V3Ti2Ge3 (P63/mcm)

This crystal was built from Hf3Ti2Ge3 (P63/mcm; itself made from Zr3Ti2Si3 by substitution) by replacing Hf by V.

Method
PBEsol: plane-wave DFT (Quantum ESPRESSO), gave the structure
PET-OMat-S: machine-learned potential, relaxed for itself
revTPSS: meta-GGA DFT (VASP), at the PBEsol geometry

Computing times, on virtual CPUs of a shared server
Method | k-points | One run
PBEsol (Quantum ESPRESSO) | 5×5×6 | 3.7 min on 16 CPUs
revTPSS (VASP) | 5×5×6 | not given
PET-OMat-S | n/a | under 1 s on 1 CPU
One run is the wall time to compute the 16-atom cell from scratch, at fixed geometry with those k-points, plus any analysis of its bands, orbitals and charges, which differs between methods.

Bulk V3Ti2Ge3 was computed with parallel spins. At its relaxed geometry under PBEsol, one antiparallel start ends about 25 meV per magnetic atom higher, and no other order was tried.

Structure
The crystal is hexagonal (P63/mcm). Its primitive cell in extended XYZ format, in Å:
16
Lattice="7.3071 0 0 -3.6536 6.3282 0 0 0 5.0457" pbc="T T T"
Ti 0 4.219 2.523
Ti 3.654 2.109 2.523
Ti 3.654 2.109 0
Ti 0 4.219 0
Ge 2.819 0 1.261
Ge -1.41 2.442 1.261
Ge 2.244 3.887 1.261
Ge 4.488 0 3.784
Ge -2.244 3.887 3.784
Ge 1.41 2.442 3.784
V 5.482 0 1.261
V -2.741 4.747 1.261
V 0.913 1.581 1.261
V 1.825 0 3.784
V -0.913 1.581 3.784
V 2.741 4.747 3.784

Properties
Property | Method and value
Formation energy (eV/atom) | PBEsol gives −0.431, PET-OMat-S gives −0.404
Spin moment per atom (μB) | PBEsol gives 0.31, revTPSS gives 0.35
Volume per atom (Å³) | PBEsol gives 14.58, PET-OMat-S gives 15.03
Bulk modulus (GPa) | PET-OMat-S gives 138

It has no band gap in PBEsol, and the states at the Fermi level are mainly V d and Ti d.

Stability
At 0 K, PET-OMat-S finds no imaginary vibration in a supercell of 32 atoms.